Crystal record: Si3GeP4SeO (P1)

Si3GeP4SeO was built from Si2N2O (Cmc21) by replacing 25% of the Si by Ge in an ordered pattern, then replacing 50% of the O by Se in an ordered pattern, then replacing N by P.

PBEsol: plane-wave DFT (our DFT code), gave the structure
PBEsol0: hybrid DFT (VASP), at the PBEsol geometry
MACE-MPA-0: machine-learned potential, relaxed for itself

Computing times, on virtual CPUs of a shared Intel Xeon (Granite Rapids) server
Method | k-points | One run
PBEsol (our DFT code) | 4×5×4 | 1.8 min on 1 CPU
mBJ (VASP) | 4×5×4 | not given
PBEsol0 (VASP) | 3×3×3 | not given
MACE-MPA-0 | n/a | under 1 s on 1 CPU
One run is the wall time to compute the 10-atom cell from scratch, at fixed geometry with those k-points, plus any analysis of its bands, orbitals and charges, which differs between methods.

An atom moved by 0.9 Å as the cell relaxed, so its bonds may not be those that it was built with. The formation energy's elemental references include orthorhombic P.

{"space_group": "P1 (No. 1)", "abc_angstrom": [5.899, 6.138, 6.143], "angles": [117.85, 90.5, 90.31], "sites": [["P", "1a", 0.3375, 0.004, 0.6618], ["P", "1a", 0.8499, 0.0419, 0.3277], ["P", "1a", 0.8506, 0.3443, 0.0523], ["P", "1a", 0.3547, 0.6644, 0.0089], ["Se", "1a", 0.8698, 0.6553, 0.6674], ["O", "1a", 0.312, 0.2398, 0.2375], ["Ge", "1a", 0.7324, 0.0235, 0.6766], ["Si", "1a", 0.2353, 0.0258, 0.3192], ["Si", "1a", 0.2348, 0.3245, 0.0253], ["Si", "1a", 0.7376, 0.6765, 0.0232]]}

Band gap (eV): PBEsol gives 0.70, PBEsol0 gives 2.08
Formation energy (eV/atom): PBEsol gives −0.441, MACE-MPA-0 gives −0.464
Volume per atom (Å³): PBEsol gives 19.67, MACE-MPA-0 gives 20.30
Bulk modulus (GPa): MACE-MPA-0 gives 45

In PBEsol the gap is indirect; the valence edge is mainly P p; the conduction edge is mainly P p and Ge s.

At 0 K, MACE-MPA-0 finds no imaginary vibration in a supercell of 80 atoms.